Computed properties of Ta2MoRh (P4/mmm)

Ta2MoRh was built from Nb2MoCo (P4/mmm) by replacing Nb by Ta, then replacing Co by Rh.

Method
Our DFT code relaxed the cell in r2SCAN, with our DFT code's soft PAW datasets, plane waves to 500 eV, Gaussian smearing of 0.1 eV. That geometry also served for RPA@r2SCAN (VASP). A copy was also relaxed with the hybrid HSE06 (our DFT code) and PBEsol (our DFT code).

Computing times, on virtual CPUs of a shared Intel Xeon server
Method | k-points | One run
r2SCAN (our DFT code) | 12×12×6 | 95 s on 1 CPU
PBEsol (our DFT code) | 12×12×6 | 70 s on 1 CPU
r2SCAN+rVV10 (our DFT code) | 12×12×6 | 60 s on 1 CPU
HSE06 (our DFT code) | 10×10×5 | 76 s on 4 CPUs
RPA@r2SCAN (VASP) | n/a | not given
One run is the wall time to compute the 4-atom cell from scratch, at fixed geometry with those k-points, plus any analysis of its bands, orbitals and charges, which differs between methods. The RPA's time for a cell covers about twenty starts of its program, on the primitive cell and several k-meshes, which count as one run.

The RPA's numerical error is about 5 meV per atom in a crystal with a clear gap and 15 in one without, or at times three times that, so it doesn't resolve smaller differences. The Fermi velocity is from interpolated bands, which at times puts it 10 to 20% too low. HSE06 tends to make a metal's bands too wide and its moments too large, so a GGA is often nearer to measurement. The density of states is a broadened average over interpolated bands, and can be 20% or more from the value at the Fermi level itself.

Structure
Tetragonal, P4/mmm (No. 123), with a = 3.218 Å, c = 6.283 Å
Rh 1d (1/2, 1/2, 1/2)
Ta 2g (0, 0, 0.246)
Mo 1c (1/2, 1/2, 0)

Properties
Property | r2SCAN | HSE06 | PBEsol | RPA@r2SCAN
Formation energy (eV/atom) | −0.364 | −0.449 | −0.331 | −0.337
Volume per atom (Å³) | 16.26 | 16.18 | 15.99 | n/a
Bulk modulus (GPa) | n/a | 253 | 251 | n/a
Density of states at E_F (states/eV per atom) | 0.65 | 0.54 | 0.68 | n/a
Shear modulus (GPa) | n/a | 90 | 88 | n/a
Debye temperature from elasticity (K) | n/a | 330 | 327 | n/a
Highest phonon at Γ (cm⁻¹) | 248 | 257 | 243 | n/a
Mean Fermi velocity (10⁵ m/s) | 4.5 | 4.9 | 4.3 | n/a

It has no band gap in r2SCAN, and the states at the Fermi level are mainly Ta d and Rh d. It has none in HSE06 either.

Stability
At 0 K, r2SCAN finds no imaginary vibration at the zone centre.